Relaxed structures: Ga4Al3P2As5

Hydrostatic pressure was applied to Ga4Al3P2As5. The atoms and the lattice relaxed at each pressure.

Ga4Al3P2As5 (Imm2), relaxed in PBEsol (VASP):
{"group": "Imm2", "cell": {"a": 3.967, "b": 3.967, "c": 39.186}, "sites": [["Al", "2a", 0, 0, 0.1413], ["Al", "2a", 0, 0, 0.2874], ["Al", "2a", 0, 0, 0.5682], ["As", "2b", 0, 0.5, 0.1048], ["As", "2b", 0, 0.5, 0.2509], ["As", "2b", 0, 0.5, 0.6779], ["As", "2b", 0, 0.5, 0.8239], ["As", "2b", 0, 0.5, 0.9641], ["Ga", "2a", 0, 0, 0.0004], ["Ga", "2a", 0, 0, 0.4278], ["Ga", "2a", 0, 0, 0.7144], ["Ga", "2a", 0, 0, 0.8604], ["P", "2b", 0, 0.5, 0.3941], ["P", "2b", 0, 0.5, 0.5343]]}

Ga4Al3P2As5 (Imm2), at 1 GPa, relaxed in HSE06 (VASP):
{"group": "Imm2", "cell": {"a": 3.952, "b": 3.952, "c": 39.14}, "sites": [["Al", "2b", 0, 0.5, 0.1414], ["Al", "2b", 0, 0.5, 0.2871], ["Al", "2b", 0, 0.5, 0.5687], ["As", "2a", 0, 0, 0.105], ["As", "2a", 0, 0, 0.2508], ["As", "2a", 0, 0, 0.6778], ["As", "2a", 0, 0, 0.8234], ["As", "2a", 0, 0, 0.9643], ["Ga", "2b", 0, 0.5, 0.0007], ["Ga", "2b", 0, 0.5, 0.4279], ["Ga", "2b", 0, 0.5, 0.7143], ["Ga", "2b", 0, 0.5, 0.8599], ["P", "2a", 0, 0, 0.3939], ["P", "2a", 0, 0, 0.5349]]}

Ga4Al3P2As5 (Imm2), at 1 GPa, relaxed in PBEsol (VASP):
{"group": "Imm2", "cell": {"a": 3.95, "b": 3.95, "c": 39.018}, "sites": [["Al", "2b", 0, 0.5, 0.1414], ["Al", "2b", 0, 0.5, 0.2874], ["Al", "2b", 0, 0.5, 0.5682], ["As", "2a", 0, 0, 0.1048], ["As", "2a", 0, 0, 0.2509], ["As", "2a", 0, 0, 0.6779], ["As", "2a", 0, 0, 0.8239], ["As", "2a", 0, 0, 0.9641], ["Ga", "2b", 0, 0.5, 0.0004], ["Ga", "2b", 0, 0.5, 0.4278], ["Ga", "2b", 0, 0.5, 0.7144], ["Ga", "2b", 0, 0.5, 0.8604], ["P", "2a", 0, 0, 0.3941], ["P", "2a", 0, 0, 0.5343]]}

Ga4Al3P2As5 (Imm2), at 1 GPa, relaxed in r2SCAN (VASP):
{"group": "Imm2", "cell": {"a": 3.952, "b": 3.953, "c": 39.06}, "sites": [["Al", "2b", 0, 0.5, 0.4316], ["Al", "2b", 0, 0.5, 0.7128], ["Al", "2b", 0, 0.5, 0.8586], ["As", "2a", 0, 0, 0.2491], ["As", "2a", 0, 0, 0.3951], ["As", "2a", 0, 0, 0.5358], ["As", "2a", 0, 0, 0.6764], ["As", "2a", 0, 0, 0.8222], ["Ga", "2b", 0, 0.5, 0.1398], ["Ga", "2b", 0, 0.5, 0.2857], ["Ga", "2b", 0, 0.5, 0.5721], ["Ga", "2b", 0, 0.5, 0.9995], ["P", "2a", 0, 0, 0.106], ["P", "2a", 0, 0, 0.9654]]}

Ga4Al3P2As5 (Imm2), at 2 GPa, relaxed in HSE06 (VASP):
{"group": "Imm2", "cell": {"a": 3.939, "b": 3.939, "c": 38.964}, "sites": [["Al", "2b", 0, 0.5, 0.1414], ["Al", "2b", 0, 0.5, 0.2872], ["Al", "2b", 0, 0.5, 0.5685], ["As", "2a", 0, 0, 0.105], ["As", "2a", 0, 0, 0.2508], ["As", "2a", 0, 0, 0.6778], ["As", "2a", 0, 0, 0.8235], ["As", "2a", 0, 0, 0.9643], ["Ga", "2b", 0, 0.5, 0.0006], ["Ga", "2b", 0, 0.5, 0.4279], ["Ga", "2b", 0, 0.5, 0.7143], ["Ga", "2b", 0, 0.5, 0.8601], ["P", "2a", 0, 0, 0.394], ["P", "2a", 0, 0, 0.5347]]}

Ga4Al3P2As5 (Imm2), at 2 GPa, relaxed in PBEsol (VASP):
{"group": "Imm2", "cell": {"a": 3.934, "b": 3.934, "c": 38.858}, "sites": [["Al", "2a", 0, 0, 0.1414], ["Al", "2a", 0, 0, 0.2874], ["Al", "2a", 0, 0, 0.5681], ["As", "2b", 0, 0.5, 0.1047], ["As", "2b", 0, 0.5, 0.2509], ["As", "2b", 0, 0.5, 0.6779], ["As", "2b", 0, 0.5, 0.824], ["As", "2b", 0, 0.5, 0.9641], ["Ga", "2a", 0, 0, 0.0004], ["Ga", "2a", 0, 0, 0.4278], ["Ga", "2a", 0, 0, 0.7144], ["Ga", "2a", 0, 0, 0.8604], ["P", "2b", 0, 0.5, 0.3941], ["P", "2b", 0, 0.5, 0.5343]]}

Ga4Al3P2As5 (Imm2), at 2 GPa, relaxed in r2SCAN (VASP):
{"group": "Imm2", "cell": {"a": 3.937, "b": 3.937, "c": 38.906}, "sites": [["Al", "2b", 0, 0.5, 0.4316], ["Al", "2b", 0, 0.5, 0.7127], ["Al", "2b", 0, 0.5, 0.8586], ["As", "2a", 0, 0, 0.2491], ["As", "2a", 0, 0, 0.3951], ["As", "2a", 0, 0, 0.5358], ["As", "2a", 0, 0, 0.6764], ["As", "2a", 0, 0, 0.8222], ["Ga", "2b", 0, 0.5, 0.1398], ["Ga", "2b", 0, 0.5, 0.2857], ["Ga", "2b", 0, 0.5, 0.5721], ["Ga", "2b", 0, 0.5, 0.9995], ["P", "2a", 0, 0, 0.106], ["P", "2a", 0, 0, 0.9654]]}

Ga4Al3P2As5 (Imm2), at 3 GPa, relaxed in HSE06 (VASP):
{"group": "Imm2", "cell": {"a": 3.924, "b": 3.924, "c": 38.817}, "sites": [["Al", "2a", 0, 0, 0.1414], ["Al", "2a", 0, 0, 0.2872], ["Al", "2a", 0, 0, 0.5685], ["As", "2b", 0, 0.5, 0.105], ["As", "2b", 0, 0.5, 0.2508], ["As", "2b", 0, 0.5, 0.6778], ["As", "2b", 0, 0.5, 0.8235], ["As", "2b", 0, 0.5, 0.9643], ["Ga", "2a", 0, 0, 0.0006], ["Ga", "2a", 0, 0, 0.4279], ["Ga", "2a", 0, 0, 0.7143], ["Ga", "2a", 0, 0, 0.8601], ["P", "2b", 0, 0.5, 0.394], ["P", "2b", 0, 0.5, 0.5347]]}

Ga4Al3P2As5 (Imm2), at 3 GPa, relaxed in PBEsol (VASP):
{"group": "Imm2", "cell": {"a": 3.918, "b": 3.919, "c": 38.706}, "sites": [["Al", "2b", 0, 0.5, 0.1414], ["Al", "2b", 0, 0.5, 0.2874], ["Al", "2b", 0, 0.5, 0.5681], ["As", "2a", 0, 0, 0.1047], ["As", "2a", 0, 0, 0.2509], ["As", "2a", 0, 0, 0.6779], ["As", "2a", 0, 0, 0.824], ["As", "2a", 0, 0, 0.9641], ["Ga", "2b", 0, 0.5, 0.0004], ["Ga", "2b", 0, 0.5, 0.4278], ["Ga", "2b", 0, 0.5, 0.7144], ["Ga", "2b", 0, 0.5, 0.8604], ["P", "2a", 0, 0, 0.3941], ["P", "2a", 0, 0, 0.5343]]}

Ga4Al3P2As5 (Imm2), at 3 GPa, relaxed in r2SCAN (VASP):
{"group": "Imm2", "cell": {"a": 3.923, "b": 3.923, "c": 38.759}, "sites": [["Al", "2a", 0, 0, 0.1414], ["Al", "2a", 0, 0, 0.2873], ["Al", "2a", 0, 0, 0.5684], ["As", "2b", 0, 0.5, 0.1049], ["As", "2b", 0, 0.5, 0.2509], ["As", "2b", 0, 0.5, 0.6778], ["As", "2b", 0, 0.5, 0.8236], ["As", "2b", 0, 0.5, 0.9642], ["Ga", "2a", 0, 0, 0.0005], ["Ga", "2a", 0, 0, 0.4278], ["Ga", "2a", 0, 0, 0.7143], ["Ga", "2a", 0, 0, 0.8602], ["P", "2b", 0, 0.5, 0.394], ["P", "2b", 0, 0.5, 0.5346]]}

Ga4Al3P2As5 (Imm2), at 4 GPa, relaxed in HSE06 (VASP):
{"group": "Imm2", "cell": {"a": 3.91, "b": 3.91, "c": 38.677}, "sites": [["Al", "2b", 0, 0.5, 0.1414], ["Al", "2b", 0, 0.5, 0.2872], ["Al", "2b", 0, 0.5, 0.5685], ["As", "2a", 0, 0, 0.1049], ["As", "2a", 0, 0, 0.2508], ["As", "2a", 0, 0, 0.6778], ["As", "2a", 0, 0, 0.8236], ["As", "2a", 0, 0, 0.9642], ["Ga", "2b", 0, 0.5, 0.0006], ["Ga", "2b", 0, 0.5, 0.4279], ["Ga", "2b", 0, 0.5, 0.7143], ["Ga", "2b", 0, 0.5, 0.8601], ["P", "2a", 0, 0, 0.394], ["P", "2a", 0, 0, 0.5347]]}

Ga4Al3P2As5 (Imm2), at 4 GPa, relaxed in PBEsol (VASP):
{"group": "Imm2", "cell": {"a": 3.904, "b": 3.905, "c": 38.562}, "sites": [["Al", "2b", 0, 0.5, 0.1414], ["Al", "2b", 0, 0.5, 0.2874], ["Al", "2b", 0, 0.5, 0.5681], ["As", "2a", 0, 0, 0.1047], ["As", "2a", 0, 0, 0.2509], ["As", "2a", 0, 0, 0.6779], ["As", "2a", 0, 0, 0.824], ["As", "2a", 0, 0, 0.9641], ["Ga", "2b", 0, 0.5, 0.0004], ["Ga", "2b", 0, 0.5, 0.4278], ["Ga", "2b", 0, 0.5, 0.7144], ["Ga", "2b", 0, 0.5, 0.8605], ["P", "2a", 0, 0, 0.3941], ["P", "2a", 0, 0, 0.5342]]}

Ga4Al3P2As5 (Imm2), at 4 GPa, relaxed in r2SCAN (VASP):
{"group": "Imm2", "cell": {"a": 3.909, "b": 3.909, "c": 38.621}, "sites": [["Al", "2b", 0, 0.5, 0.1414], ["Al", "2b", 0, 0.5, 0.2873], ["Al", "2b", 0, 0.5, 0.5684], ["As", "2a", 0, 0, 0.1049], ["As", "2a", 0, 0, 0.2509], ["As", "2a", 0, 0, 0.6778], ["As", "2a", 0, 0, 0.8236], ["As", "2a", 0, 0, 0.9642], ["Ga", "2b", 0, 0.5, 0.0005], ["Ga", "2b", 0, 0.5, 0.4278], ["Ga", "2b", 0, 0.5, 0.7144], ["Ga", "2b", 0, 0.5, 0.8602], ["P", "2a", 0, 0, 0.394], ["P", "2a", 0, 0, 0.5346]]}
